Relaxed structures: ZnZrH6

Hydrostatic pressure was applied to ZnZrH6. The atoms and the lattice relaxed at each pressure.

ZnZrH6 (R-3m), unstable to distortion according to a learned potential, relaxed in PBEsol (VASP):
{"group": "R-3m", "cell": {"a": 3.345, "c": 16.509}, "sites": [["H", "6c", 0, 0, 0.1045], ["H", "6c", 0, 0, 0.2152], ["H", "6c", 0, 0, 0.3724], ["Zn", "3a", 0, 0, 0], ["Zr", "3b", 0, 0, 0.5]]}

ZnZrH6 (R-3m), at 5 GPa, relaxed in PBEsol (VASP):
{"group": "R-3m", "cell": {"a": 3.301, "c": 16.226}, "sites": [["H", "6c", 0, 0, 0.1057], ["H", "6c", 0, 0, 0.2178], ["H", "6c", 0, 0, 0.3717], ["Zn", "3a", 0, 0, 0], ["Zr", "3b", 0, 0, 0.5]]}

ZnZrH6 (R-3m), at 10 GPa, relaxed in PBEsol (VASP):
{"group": "R-3m", "cell": {"a": 3.264, "c": 15.986}, "sites": [["H", "6c", 0, 0, 0.1067], ["H", "6c", 0, 0, 0.2198], ["H", "6c", 0, 0, 0.3711], ["Zn", "3a", 0, 0, 0], ["Zr", "3b", 0, 0, 0.5]]}

ZnZrH6 (R-3m), at 20 GPa, relaxed in PBEsol (VASP):
{"group": "R-3m", "cell": {"a": 3.205, "c": 15.597}, "sites": [["H", "6c", 0, 0, 0.108], ["H", "6c", 0, 0, 0.223], ["H", "6c", 0, 0, 0.3703], ["Zn", "3a", 0, 0, 0], ["Zr", "3b", 0, 0, 0.5]]}
